Relaxed structures from a DFT study of Nb on Hf's site in HfO2 (P42/nmc)

They can include metastable forms and reference structures, such as a clean host or a free molecule. Learned potentials proposed many of the starting structures, and made any amorphous part.

A periodic cell (Hf19NbO40, charge +1), relaxed in r2SCAN:
60
Lattice="3.5764 7.1528 -5.2019 3.5764 7.1528 5.2019 7.1528 -3.5764 -5.2019" pbc="T T T"
O 9.863 2.755 -8.086
O 8.024 4.442 -7.525
Hf 6.25 4.455 -6.544
Hf 9.824 4.459 -6.475
O 9.848 2.641 -5.474
O 6.255 2.722 -5.474
O 6.244 6.217 -5.52
O 9.835 6.272 -5.453
O 13.387 9.858 -5.485
O 4.363 4.44 -4.956
O 7.978 0.902 -4.936
O 8.121 4.46 -4.935
O 8.002 8.047 -4.873
O 11.702 8.02 -4.923
Hf 8.047 -0.87 -3.916
Hf 4.498 2.681 -3.894
Hf 8.047 2.68 -3.902
Hf 4.474 6.21 -3.934
Hf 8.049 6.233 -3.917
Hf 11.578 6.257 -3.869
Hf 11.626 9.834 -3.904
Hf 8.044 9.878 -3.934
O 6.289 -1.004 -2.852
O 2.684 2.634 -2.936
O 9.829 2.609 -2.872
O 6.267 2.747 -2.872
O 6.26 6.185 -2.926
O 9.805 6.369 -2.853
O 9.813 9.756 -2.886
O 6.26 9.907 -2.928
O 4.46 4.467 -2.355
O 8.064 11.623 -2.354
O 4.51 0.87 -2.285
O 8.008 0.885 -2.333
O 8.089 4.473 -2.334
O 11.651 8.07 -2.323
O 4.576 8.043 -2.225
O 7.945 8.053 -2.228
Hf 2.684 0.892 -1.301
Hf 6.274 0.882 -1.266
Hf 2.698 4.483 -1.341
Hf 6.273 4.459 -1.331
Hf 9.825 4.479 -1.264
Nb 6.262 8.045 -1.301
Hf 9.849 8.056 -1.274
Hf 6.249 11.632 -1.334
O 6.266 6.359 -0.375
O 6.26 9.731 -0.377
O 2.705 2.719 -0.32
O 6.292 2.656 -0.284
O 9.846 6.242 -0.253
O 4.579 4.497 0.246
O 0.945 0.89 0.334
O 7.973 4.495 0.28
O 4.402 8.048 0.325
O 8.121 8.043 0.322
Hf 4.446 6.256 1.309
Hf 8.09 6.26 1.333
O 6.26 6.304 2.267
O 4.433 8.069 2.92

A periodic cell (Hf19NbO40, charge -1, atomic moments summing to 1.7 μB), relaxed in r2SCAN:
60
Lattice="3.5764 7.1528 -5.2019 3.5764 7.1528 5.2019 7.1528 -3.5764 -5.2019" pbc="T T T"
O 9.829 2.641 -8.104
O 8.068 4.482 -7.51
Hf 6.286 4.475 -6.484
Hf 9.869 4.478 -6.513
O 6.289 2.676 -5.515
O 9.806 2.685 -5.516
O 6.273 6.271 -5.467
O 9.813 6.273 -5.525
O 13.423 9.816 -5.5
O 8.042 8.057 -4.953
O 8.064 0.885 -4.895
O 4.512 4.471 -4.886
O 8.03 4.477 -4.895
O 11.588 8.049 -4.904
Hf 8.058 -0.921 -3.905
Hf 4.448 2.672 -3.906
Hf 8.049 2.681 -3.901
Hf 11.64 6.249 -3.917
Hf 4.478 6.271 -3.887
Hf 8.039 6.28 -3.902
Hf 8.042 9.818 -3.887
Hf 11.624 9.832 -3.906
O 6.261 -0.852 -2.921
O 2.673 2.676 -2.853
O 6.251 2.666 -2.912
O 9.848 2.702 -2.913
O 6.259 6.19 -2.859
O 9.838 6.213 -2.921
O 6.261 9.901 -2.858
O 9.843 9.874 -2.902
O 4.428 8.045 -2.416
O 8.095 8.046 -2.415
O 4.461 0.906 -2.34
O 8.056 0.929 -2.292
O 4.457 4.445 -2.28
O 8.045 4.437 -2.292
O 11.606 8.035 -2.307
O 8.066 11.649 -2.282
Hf 2.686 0.893 -1.303
Hf 6.257 0.917 -1.323
Hf 9.843 4.444 -1.323
Hf 2.66 4.463 -1.284
Hf 6.252 4.498 -1.293
Nb 6.262 8.044 -1.302
Hf 9.806 8.037 -1.308
Hf 6.271 11.591 -1.291
O 2.671 2.668 -0.264
O 6.253 2.697 -0.297
O 9.861 6.24 -0.324
O 6.261 6.212 -0.191
O 6.263 9.877 -0.191
O 0.901 0.879 0.248
O 4.432 4.466 0.316
O 8.085 4.463 0.298
O 4.407 8.046 0.253
O 8.115 8.043 0.254
Hf 4.499 6.265 1.295
Hf 8.036 6.263 1.283
O 6.273 6.264 2.349
O 4.487 8.035 2.861

A periodic cell (Hf19NbO40, atomic moments summing to 0.9 μB), relaxed in r2SCAN:
60
Lattice="3.5764 7.1528 -5.2019 3.5764 7.1528 5.2019 7.1528 -3.5764 -5.2019" pbc="T T T"
O 9.826 2.688 -8.095
O 8.057 4.489 -7.516
Hf 6.269 4.465 -6.513
Hf 9.862 4.474 -6.487
O 6.255 2.698 -5.493
O 9.846 2.673 -5.492
O 6.287 6.251 -5.504
O 9.814 6.289 -5.489
O 13.393 9.854 -5.487
O 8.024 0.909 -4.92
O 4.457 4.487 -4.917
O 8.078 4.464 -4.92
O 11.689 8.021 -4.918
O 8.012 8.068 -4.903
Hf 8.066 -0.875 -3.947
Hf 4.459 2.681 -3.931
Hf 8.053 2.686 -3.875
Hf 8.034 6.249 -3.95
Hf 4.485 6.26 -3.877
Hf 11.584 6.27 -3.862
Hf 8.039 9.842 -3.876
Hf 11.627 9.838 -3.922
O 6.309 -0.946 -2.881
O 2.681 2.656 -2.909
O 6.249 2.704 -2.891
O 9.855 2.662 -2.892
O 6.298 6.195 -2.892
O 9.79 6.32 -2.88
O 9.852 9.833 -2.895
O 6.228 9.905 -2.893
O 4.493 0.876 -2.309
O 8.037 0.937 -2.314
O 8.067 4.432 -2.314
O 4.458 4.471 -2.317
O 4.514 7.93 -2.29
O 11.621 8.034 -2.314
O 8.009 8.169 -2.289
O 8.069 11.627 -2.319
Hf 2.685 0.899 -1.305
Hf 6.268 0.916 -1.303
Hf 2.681 4.484 -1.314
Hf 6.255 4.479 -1.313
Hf 9.834 4.461 -1.301
Nb 6.263 8.051 -1.295
Hf 9.818 8.053 -1.288
Hf 6.271 11.624 -1.313
O 2.662 2.699 -0.301
O 6.289 2.671 -0.286
O 9.868 6.238 -0.287
O 6.145 6.3 -0.321
O 6.386 9.801 -0.315
O 0.936 0.882 0.3
O 4.491 4.461 0.286
O 7.993 4.503 0.284
O 8.113 8.008 0.294
O 4.407 8.09 0.295
Hf 4.487 6.265 1.273
Hf 8.091 6.254 1.343
O 6.265 6.292 2.293
O 4.454 8.074 2.894

A periodic cell (Hf47NbO96, charge +1), relaxed in r2SCAN:
144
Lattice="0 -7.1528 10.4038 7.1528 -10.7293 0 7.1528 10.7293 0" pbc="T T T"
O 4.482 -6.277 0.292
O 8.052 -6.24 0.271
O 4.467 -2.703 0.276
O 8.033 -2.669 0.295
O 11.637 -2.668 0.295
O 0.923 0.895 0.332
O 4.443 0.895 0.332
O 8.03 0.892 0.29
O 11.641 0.891 0.29
O 4.466 4.492 0.269
O 8.036 4.452 0.292
O 8.051 8.025 0.274
Hf 8.053 -8.011 1.273
Hf 4.475 -4.489 1.296
Hf 8.04 -4.457 1.291
Hf 11.63 -4.456 1.291
Hf 0.901 -0.929 1.274
Hf 4.465 -0.927 1.277
Hf 8.034 -0.886 1.312
Hf 11.636 -0.886 1.312
Hf 4.463 2.721 1.271
Hf 8.037 2.667 1.313
Hf 11.633 2.668 1.312
Hf 8.043 6.24 1.296
O 6.286 -8.101 2.321
O 9.836 -8.006 2.285
O 2.683 -4.469 2.314
O 6.26 -4.472 2.312
O 9.835 -4.476 2.305
O 2.682 -0.934 2.289
O 9.835 -0.887 2.304
O 6.232 -0.842 2.326
O 13.44 -0.841 2.325
O 6.231 2.628 2.321
O 9.835 2.673 2.31
O 6.259 6.258 2.312
O 4.479 -6.279 2.889
O 8.036 -6.255 2.877
O 0.884 -2.69 2.876
O 4.481 -2.69 2.876
O 8.039 -2.664 2.888
O 11.632 -2.664 2.888
O 8.046 0.895 2.898
O 11.624 0.894 2.898
O 4.481 4.475 2.877
O 8.038 4.451 2.889
O 8.142 -9.833 2.976
O 4.376 0.892 2.975
Hf 6.25 -9.836 3.931
Hf 2.682 -6.268 3.905
Hf 6.26 -6.257 3.901
Hf 9.835 -6.248 3.87
Hf 2.683 -2.696 3.871
Hf 6.259 -2.686 3.9
Hf 9.836 -2.676 3.901
Hf 13.413 -2.687 3.9
Nb 2.683 0.893 3.903
Hf 6.267 0.893 3.931
Hf 9.835 0.894 3.894
Hf 6.257 4.473 3.901
O 9.84 -8.138 4.829
O 2.68 -0.804 4.831
O 6.256 -11.639 4.925
O 6.255 -8.033 4.925
O 2.683 -4.475 4.894
O 6.259 -4.472 4.916
O 9.835 -4.469 4.892
O 13.412 -4.471 4.916
O 6.263 -0.91 4.926
O 9.835 -0.888 4.915
O 6.262 2.697 4.924
O 9.836 2.673 4.917
O 4.497 -9.836 5.484
O 8.007 -9.834 5.517
O 4.46 -6.254 5.497
O 8.094 -6.281 5.481
O 11.579 -6.279 5.48
O 0.94 -2.663 5.475
O 4.424 -2.663 5.476
O 8.056 -2.69 5.49
O 11.614 -2.69 5.49
O 4.512 0.893 5.516
O 8.021 0.894 5.484
O 8.058 4.475 5.497
Hf 8.013 -11.623 6.523
Hf 8.01 -8.051 6.529
Hf 11.657 -8.05 6.525
Hf 4.46 -8.044 6.502
Hf 0.9 -4.46 6.498
Hf 4.464 -4.461 6.498
Hf 8.051 -4.48 6.496
Hf 11.62 -4.479 6.497
Hf 4.506 -0.893 6.525
Hf 8.055 -0.9 6.498
Hf 11.616 -0.901 6.499
Hf 8.056 2.685 6.503
O 6.243 -11.629 7.526
O 9.835 -11.612 7.469
O 9.835 -8.065 7.471
O 2.682 -8.042 7.511
O 6.24 -8.043 7.531
O 2.682 -4.451 7.503
O 6.259 -4.473 7.507
O 9.835 -4.494 7.507
O 13.411 -4.473 7.506
O 6.277 -0.9 7.527
O 9.835 -0.899 7.513
O 6.275 2.685 7.529
O 8.039 -13.398 8.078
O 4.465 -9.839 8.083
O 8.034 -9.834 8.104
O 0.899 -6.25 8.109
O 8.039 -6.276 8.092
O 11.631 -6.275 8.092
O 4.465 -6.249 8.109
O 4.479 -2.667 8.079
O 8.054 -2.696 8.09
O 11.617 -2.696 8.09
O 4.483 0.892 8.103
O 8.052 0.891 8.083
Hf 6.251 -13.414 9.1
Hf 2.682 -9.857 9.093
Hf 6.243 -9.838 9.113
Hf 9.835 -9.821 9.091
Hf 2.682 -6.261 9.117
Hf 6.253 -6.259 9.111
Hf 9.835 -6.257 9.096
Hf 13.416 -6.259 9.11
Hf 2.682 -2.667 9.081
Hf 6.268 -2.684 9.1
Hf 9.835 -2.7 9.105
Hf 6.274 0.891 9.111
O 6.284 -15.199 10.117
O 6.254 -11.628 10.119
O 9.835 -11.606 10.094
O 2.682 -8.065 10.102
O 6.23 -8.049 10.126
O 9.835 -8.041 10.101
O 13.442 -8.049 10.125
O 2.684 -4.452 10.095
O 6.234 -4.469 10.117
O 9.836 -4.484 10.116
O 6.264 -0.898 10.119
O 9.836 -0.915 10.116

A periodic cell (Hf47NbO96, charge -1, atomic moments summing to 1.7 μB), relaxed in r2SCAN:
144
Lattice="0 -7.1528 10.4038 7.1528 -10.7293 0 7.1528 10.7293 0" pbc="T T T"
O 4.469 -6.253 0.294
O 8.044 -6.266 0.302
O 4.471 -2.674 0.299
O 8.05 -2.687 0.29
O 11.62 -2.687 0.289
O 0.896 0.891 0.255
O 4.469 0.895 0.256
O 8.052 0.893 0.297
O 11.618 0.894 0.296
O 4.472 4.463 0.302
O 8.049 4.476 0.294
O 8.047 8.055 0.299
Hf 8.052 -8.072 1.313
Hf 4.469 -4.46 1.306
Hf 8.051 -4.48 1.31
Hf 11.62 -4.479 1.308
Hf 0.899 -0.874 1.315
Hf 4.465 -0.871 1.312
Hf 8.05 -0.897 1.304
Hf 11.62 -0.897 1.303
Hf 4.466 2.659 1.317
Hf 8.048 2.686 1.302
Hf 11.623 2.686 1.302
Hf 8.049 6.268 1.305
O 6.254 -8.018 2.302
O 9.834 -7.986 2.34
O 2.682 -4.471 2.305
O 6.259 -4.47 2.307
O 9.836 -4.468 2.313
O 2.683 -0.956 2.338
O 6.263 -0.924 2.301
O 9.835 -0.894 2.315
O 13.406 -0.922 2.301
O 6.264 2.71 2.303
O 9.835 2.681 2.309
O 6.259 6.259 2.307
O 8.003 -9.836 2.794
O 4.515 0.894 2.794
O 4.464 -6.25 2.894
O 8.046 -6.243 2.908
O 0.891 -2.696 2.907
O 4.471 -2.697 2.908
O 8.053 -2.692 2.896
O 11.617 -2.692 2.895
O 8.041 0.893 2.896
O 11.629 0.894 2.896
O 4.473 4.485 2.908
O 8.054 4.479 2.894
Hf 6.283 -9.834 3.892
Hf 6.256 -6.257 3.899
Hf 9.837 -6.293 3.913
Hf 2.682 -6.243 3.906
Hf 6.261 -2.685 3.9
Hf 9.835 -2.698 3.91
Hf 13.408 -2.682 3.901
Hf 2.681 -2.648 3.912
Nb 2.682 0.893 3.9
Hf 6.234 0.892 3.893
Hf 9.835 0.893 3.904
Hf 6.263 4.471 3.9
O 6.234 -11.624 4.896
O 6.235 -8.044 4.897
O 2.682 -4.452 4.915
O 6.259 -4.471 4.911
O 9.836 -4.489 4.917
O 13.411 -4.471 4.91
O 6.283 -0.898 4.897
O 9.836 -0.901 4.905
O 6.284 2.683 4.897
O 9.835 2.689 4.904
O 9.836 -8.01 5.012
O 2.682 -0.932 5.012
O 4.454 -9.835 5.501
O 7.98 -9.836 5.464
O 4.461 -6.251 5.49
O 8.02 -6.261 5.502
O 11.652 -6.261 5.502
O 0.865 -2.68 5.503
O 4.498 -2.681 5.503
O 8.055 -2.69 5.497
O 11.617 -2.69 5.497
O 4.538 0.893 5.464
O 8.063 0.893 5.501
O 8.054 4.479 5.49
Hf 8.069 -11.614 6.493
Hf 8.067 -8.056 6.489
Hf 11.6 -8.057 6.492
Hf 4.474 -8.045 6.495
Hf 0.894 -4.467 6.501
Hf 4.471 -4.466 6.502
Hf 8.047 -4.477 6.503
Hf 11.623 -4.476 6.502
Hf 4.45 -0.886 6.491
Hf 8.043 -0.895 6.498
Hf 11.628 -0.894 6.497
Hf 8.042 2.684 6.493
O 6.264 -11.624 7.503
O 9.837 -11.617 7.549
O 9.833 -8.055 7.549
O 2.682 -8.046 7.513
O 6.263 -8.047 7.502
O 2.682 -4.472 7.518
O 6.258 -4.47 7.512
O 9.835 -4.468 7.513
O 13.412 -4.47 7.511
O 6.254 -0.894 7.504
O 9.836 -0.895 7.509
O 6.255 2.682 7.501
O 8.053 -13.416 8.103
O 4.47 -9.834 8.1
O 8.05 -9.837 8.084
O 0.893 -6.259 8.08
O 4.472 -6.259 8.08
O 8.051 -6.255 8.098
O 11.618 -6.257 8.097
O 4.465 -2.688 8.103
O 8.044 -2.682 8.098
O 11.626 -2.682 8.098
O 4.467 0.894 8.083
O 8.047 0.896 8.1
Hf 6.263 -13.411 9.106
Hf 2.682 -9.829 9.11
Hf 6.26 -9.834 9.1
Hf 9.835 -9.841 9.111
Hf 2.683 -6.259 9.097
Hf 6.258 -6.26 9.096
Hf 9.835 -6.264 9.112
Hf 13.413 -6.262 9.095
Hf 2.683 -2.684 9.12
Hf 6.255 -2.682 9.107
Hf 9.835 -2.678 9.104
Hf 6.257 0.896 9.099
O 6.252 -15.204 10.109
O 6.261 -11.621 10.109
O 9.834 -11.629 10.13
O 9.835 -8.05 10.128
O 2.684 -8.041 10.125
O 6.268 -8.045 10.106
O 13.402 -8.046 10.106
O 2.681 -4.478 10.13
O 6.267 -4.474 10.11
O 9.835 -4.468 10.113
O 6.257 -0.892 10.108
O 9.836 -0.888 10.111

A periodic cell (Hf47NbO96, atomic moments summing to 0.9 μB), relaxed in r2SCAN:
144
Lattice="0 -7.1528 10.4038 7.1528 -10.7293 0 7.1528 10.7293 0" pbc="T T T"
O 4.474 -6.269 0.296
O 8.046 -6.25 0.28
O 4.472 -2.693 0.284
O 8.039 -2.676 0.294
O 11.624 -2.68 0.289
O 0.905 0.892 0.302
O 4.465 0.897 0.302
O 8.04 0.894 0.293
O 11.627 0.893 0.291
O 4.466 4.473 0.291
O 8.045 4.468 0.291
O 8.053 8.045 0.291
Hf 8.052 -8.027 1.272
Hf 4.472 -4.48 1.303
Hf 8.044 -4.465 1.3
Hf 11.625 -4.471 1.298
Hf 0.903 -0.891 1.319
Hf 4.466 -0.913 1.273
Hf 8.036 -0.886 1.309
Hf 11.623 -0.895 1.303
Hf 4.462 2.682 1.319
Hf 8.047 2.682 1.304
Hf 11.633 2.671 1.309
Hf 8.047 6.259 1.3
O 6.286 -8.085 2.315
O 9.803 -7.992 2.312
O 2.685 -4.474 2.31
O 6.259 -4.472 2.308
O 9.832 -4.469 2.305
O 2.715 -0.951 2.313
O 6.231 -0.857 2.317
O 9.831 -0.89 2.306
O 13.406 -0.905 2.309
O 6.263 2.692 2.31
O 9.839 2.678 2.309
O 6.259 6.258 2.309
O 8.078 -9.942 2.907
O 4.479 -6.272 2.89
O 8.036 -6.24 2.891
O 0.891 -2.69 2.892
O 4.482 -2.703 2.892
O 8.039 -2.671 2.888
O 11.617 -2.684 2.891
O 8.043 0.896 2.897
O 11.627 0.892 2.897
O 4.439 0.999 2.907
O 4.474 4.476 2.893
O 8.053 4.471 2.894
Hf 6.27 -9.834 3.915
Hf 2.684 -6.254 3.906
Hf 6.259 -6.256 3.901
Hf 9.836 -6.27 3.889
Hf 2.682 -2.672 3.89
Hf 6.259 -2.686 3.9
Hf 9.833 -2.688 3.903
Hf 13.408 -2.685 3.898
Nb 2.683 0.893 3.904
Hf 6.247 0.892 3.914
Hf 9.835 0.894 3.899
Hf 6.262 4.472 3.9
O 6.251 -11.629 4.91
O 9.943 -8.079 4.896
O 6.234 -8.031 4.914
O 2.682 -4.464 4.908
O 6.259 -4.471 4.918
O 9.835 -4.478 4.905
O 13.412 -4.471 4.91
O 2.575 -0.864 4.896
O 6.283 -0.911 4.915
O 9.831 -0.896 4.909
O 6.266 2.687 4.911
O 9.84 2.683 4.912
O 4.471 -9.837 5.494
O 7.988 -9.801 5.491
O 8.078 -6.284 5.489
O 11.631 -6.256 5.495
O 4.457 -6.248 5.499
O 0.886 -2.686 5.493
O 4.44 -2.658 5.488
O 8.058 -2.695 5.496
O 11.618 -2.685 5.491
O 4.529 0.859 5.49
O 8.045 0.895 5.495
O 8.052 4.473 5.495
Hf 8.054 -11.614 6.484
Hf 11.618 -8.058 6.485
Hf 4.455 -8.045 6.496
Hf 8.017 -8.05 6.531
Hf 0.893 -4.467 6.5
Hf 4.463 -4.461 6.501
Hf 8.052 -4.481 6.501
Hf 11.625 -4.473 6.499
Hf 4.501 -0.892 6.532
Hf 8.058 -0.898 6.494
Hf 11.627 -0.896 6.501
Hf 8.04 2.683 6.503
O 6.258 -11.623 7.51
O 9.839 -11.612 7.498
O 9.832 -8.062 7.498
O 2.677 -8.043 7.513
O 6.241 -8.043 7.522
O 2.682 -4.461 7.512
O 6.258 -4.473 7.507
O 9.835 -4.481 7.511
O 13.411 -4.469 7.512
O 6.275 -0.901 7.523
O 9.837 -0.897 7.512
O 6.259 2.682 7.512
O 8.05 -13.404 8.088
O 4.465 -9.835 8.093
O 8.043 -9.832 8.094
O 0.893 -6.255 8.1
O 4.465 -6.252 8.1
O 8.041 -6.265 8.097
O 11.621 -6.268 8.092
O 4.477 -2.678 8.094
O 8.05 -2.693 8.095
O 11.621 -2.686 8.094
O 4.477 0.89 8.094
O 8.048 0.893 8.094
Hf 6.259 -13.41 9.094
Hf 2.677 -9.841 9.103
Hf 6.253 -9.844 9.101
Hf 9.837 -9.83 9.098
Hf 2.679 -6.259 9.106
Hf 6.25 -6.255 9.11
Hf 9.836 -6.259 9.103
Hf 13.407 -6.264 9.101
Hf 2.685 -2.677 9.1
Hf 6.266 -2.685 9.113
Hf 9.835 -2.688 9.106
Hf 6.266 0.902 9.11
O 6.265 -15.2 10.11
O 6.256 -11.627 10.111
O 9.831 -11.617 10.105
O 6.251 -8.05 10.114
O 2.688 -8.049 10.113
O 9.832 -8.046 10.108
O 13.421 -8.044 10.117
O 2.678 -4.466 10.111
O 6.252 -4.471 10.116
O 9.836 -4.476 10.113
O 6.261 -0.892 10.116
O 9.838 -0.901 10.113

A periodic cell (Hf19NbO40, charge +1), relaxed in HSE06:
60
Lattice="3.5764 7.1528 -5.2019 3.5764 7.1528 5.2019 7.1528 -3.5764 -5.2019" pbc="T T T"
O 9.865 2.76 -8.068
O 8.024 4.442 -7.543
Hf 6.25 4.454 -6.542
Hf 9.83 4.461 -6.477
O 9.846 2.644 -5.455
O 6.256 2.72 -5.456
O 6.245 6.216 -5.501
O 13.387 9.858 -5.465
O 9.833 6.274 -5.436
O 7.982 0.901 -4.955
O 4.364 4.437 -4.973
O 8.117 4.461 -4.955
O 8.001 8.049 -4.891
O 11.707 8.017 -4.942
Hf 8.053 -0.869 -3.916
Hf 4.498 2.676 -3.892
Hf 8.047 2.68 -3.901
Hf 4.476 6.21 -3.934
Hf 8.042 6.232 -3.917
Hf 11.578 6.255 -3.868
Hf 11.626 9.834 -3.903
Hf 8.043 9.881 -3.932
O 2.683 2.633 -2.917
O 9.83 2.614 -2.853
O 6.266 2.746 -2.853
O 6.258 6.188 -2.906
O 9.81 9.752 -2.867
O 6.261 9.906 -2.908
O 6.294 -1.005 -2.835
O 9.801 6.368 -2.834
O 8.011 0.888 -2.351
O 4.456 4.464 -2.371
O 8.087 4.472 -2.352
O 8.067 11.626 -2.371
O 4.511 0.871 -2.305
O 11.651 8.07 -2.342
O 4.598 8.042 -2.236
O 7.924 8.052 -2.237
Hf 2.683 0.892 -1.303
Hf 6.275 0.883 -1.269
Hf 2.695 4.484 -1.339
Hf 6.271 4.463 -1.332
Hf 9.823 4.478 -1.267
Nb 6.262 8.046 -1.304
Hf 9.844 8.055 -1.274
Hf 6.252 11.627 -1.334
O 6.265 6.382 -0.366
O 6.261 9.708 -0.367
O 2.704 2.72 -0.301
O 6.29 2.655 -0.264
O 9.846 6.24 -0.235
O 4.581 4.501 0.228
O 0.946 0.889 0.313
O 7.969 4.498 0.26
O 4.404 8.049 0.304
O 8.119 8.041 0.302
Hf 4.447 6.26 1.312
Hf 8.094 6.261 1.333
O 6.262 6.306 2.285
O 4.432 8.067 2.898

A periodic cell (Hf19NbO40, net moment 1 μB), relaxed in HSE06:
60
Lattice="3.5764 7.1528 -5.2019 3.5764 7.1528 5.2019 7.1528 -3.5764 -5.2019" pbc="T T T"
O 9.826 2.69 -8.076
O 8.059 4.491 -7.534
Hf 6.271 4.464 -6.513
Hf 9.864 4.474 -6.485
O 6.251 2.699 -5.475
O 9.849 2.672 -5.474
O 6.287 6.25 -5.484
O 9.813 6.29 -5.47
O 13.391 9.855 -5.468
O 8.023 0.91 -4.938
O 4.457 4.489 -4.937
O 8.078 4.463 -4.938
O 11.685 8.021 -4.935
O 8.013 8.067 -4.921
Hf 8.036 6.249 -3.95
Hf 8.065 -0.875 -3.95
Hf 4.46 2.678 -3.939
Hf 8.051 2.686 -3.877
Hf 4.484 6.263 -3.874
Hf 11.588 6.27 -3.862
Hf 8.04 9.839 -3.875
Hf 11.627 9.84 -3.924
O 6.31 -0.944 -2.86
O 2.685 2.657 -2.89
O 6.245 2.706 -2.874
O 9.857 2.661 -2.873
O 6.299 6.197 -2.872
O 9.79 6.318 -2.859
O 9.851 9.832 -2.874
O 6.226 9.902 -2.87
O 4.494 0.873 -2.329
O 8.036 0.937 -2.333
O 8.068 4.432 -2.333
O 4.459 4.472 -2.339
O 4.527 7.939 -2.303
O 11.62 8.033 -2.332
O 7.999 8.161 -2.304
O 8.068 11.626 -2.339
Hf 2.686 0.899 -1.304
Hf 6.268 0.917 -1.301
Hf 2.68 4.485 -1.311
Hf 6.258 4.48 -1.308
Hf 9.832 4.458 -1.298
Nb 6.264 8.048 -1.294
Hf 9.815 8.051 -1.286
Hf 6.268 11.622 -1.306
O 2.662 2.699 -0.282
O 6.291 2.67 -0.266
O 9.868 6.236 -0.267
O 6.149 6.309 -0.307
O 6.379 9.789 -0.307
O 0.936 0.882 0.281
O 4.492 4.459 0.266
O 7.996 4.506 0.267
O 8.108 8.004 0.27
O 4.415 8.097 0.271
Hf 4.486 6.269 1.262
Hf 8.087 6.255 1.341
O 6.261 6.292 2.312
O 4.454 8.076 2.875

A periodic cell (Hf19NbO40, charge -1, net moment 2 μB), relaxed in HSE06:
60
Lattice="3.5764 7.1528 -5.2019 3.5764 7.1528 5.2019 7.1528 -3.5764 -5.2019" pbc="T T T"
O 9.832 2.641 -8.086
O 8.074 4.482 -7.528
Hf 6.289 4.475 -6.483
Hf 9.872 4.478 -6.508
O 6.286 2.674 -5.495
O 9.811 2.688 -5.496
O 9.817 6.271 -5.508
O 13.423 9.811 -5.482
O 6.274 6.27 -5.447
O 8.042 8.06 -4.972
O 8.063 0.882 -4.913
O 4.514 4.468 -4.907
O 8.03 4.478 -4.913
O 11.588 8.049 -4.923
Hf 8.058 -0.924 -3.909
Hf 4.446 2.672 -3.902
Hf 8.051 2.68 -3.904
Hf 11.637 6.249 -3.916
Hf 4.479 6.272 -3.892
Hf 8.042 6.284 -3.909
Hf 8.044 9.819 -3.892
Hf 11.624 9.833 -3.905
O 6.264 -0.85 -2.9
O 6.252 2.666 -2.892
O 9.848 2.701 -2.893
O 9.834 6.212 -2.9
O 9.841 9.875 -2.882
O 2.67 2.678 -2.834
O 6.261 6.206 -2.836
O 6.262 9.885 -2.835
O 4.46 0.906 -2.36
O 4.444 8.044 -2.426
O 8.078 8.046 -2.425
O 8.057 0.925 -2.311
O 4.457 4.45 -2.301
O 8.041 4.441 -2.312
O 11.603 8.034 -2.325
O 8.064 11.643 -2.3
Hf 2.687 0.891 -1.301
Hf 6.256 0.916 -1.322
Hf 9.844 4.443 -1.325
Hf 2.659 4.465 -1.28
Hf 6.25 4.502 -1.293
Nb 6.26 8.045 -1.3
Hf 9.803 8.036 -1.307
Hf 6.271 11.587 -1.294
O 6.253 2.701 -0.28
O 9.857 6.241 -0.304
O 2.669 2.667 -0.245
O 6.261 6.228 -0.18
O 6.262 9.862 -0.179
O 0.9 0.879 0.229
O 4.423 8.046 0.231
O 8.1 8.043 0.231
O 4.429 4.47 0.296
O 8.087 4.464 0.277
Hf 4.5 6.264 1.3
Hf 8.036 6.262 1.286
O 6.274 6.263 2.367
O 4.489 8.035 2.842

A periodic cell (Hf19NbO40, charge +1), relaxed in DD-RSH-CAM:
60
Lattice="3.5764 7.1528 -5.2019 3.5764 7.1528 5.2019 7.1528 -3.5764 -5.2019" pbc="T T T"
O 9.866 2.76 -8.072
O 8.025 4.442 -7.539
Hf 6.251 4.454 -6.543
Hf 9.831 4.462 -6.476
O 9.846 2.644 -5.46
O 6.256 2.719 -5.461
O 6.244 6.216 -5.506
O 13.387 9.857 -5.47
O 9.832 6.274 -5.44
O 7.981 0.902 -4.951
O 4.363 4.435 -4.969
O 8.118 4.46 -4.95
O 8.001 8.05 -4.886
O 11.707 8.016 -4.937
Hf 8.054 -0.868 -3.916
Hf 4.499 2.675 -3.892
Hf 8.047 2.68 -3.901
Hf 4.477 6.209 -3.935
Hf 8.041 6.232 -3.917
Hf 11.576 6.254 -3.867
Hf 11.626 9.834 -3.903
Hf 8.042 9.882 -3.932
O 2.683 2.633 -2.922
O 9.829 2.613 -2.857
O 6.267 2.746 -2.857
O 6.258 6.185 -2.913
O 9.809 9.752 -2.871
O 6.261 9.909 -2.915
O 6.295 -1.005 -2.839
O 9.8 6.369 -2.838
O 4.456 4.464 -2.367
O 8.067 11.626 -2.367
O 4.511 0.87 -2.299
O 8.011 0.888 -2.346
O 8.087 4.472 -2.347
O 11.65 8.07 -2.337
O 4.604 8.042 -2.228
O 7.918 8.052 -2.229
Hf 2.683 0.892 -1.303
Hf 6.276 0.883 -1.269
Hf 2.695 4.484 -1.339
Hf 6.27 4.464 -1.334
Hf 9.822 4.478 -1.267
Nb 6.262 8.046 -1.304
Hf 9.843 8.054 -1.273
Hf 6.253 11.626 -1.336
O 6.264 6.388 -0.374
O 6.261 9.702 -0.375
O 2.705 2.72 -0.306
O 6.29 2.656 -0.268
O 9.847 6.24 -0.238
O 4.582 4.503 0.232
O 0.945 0.889 0.319
O 7.969 4.498 0.264
O 4.401 8.049 0.31
O 8.122 8.041 0.309
Hf 4.446 6.261 1.312
Hf 8.095 6.261 1.334
O 6.263 6.305 2.28
O 4.432 8.068 2.904
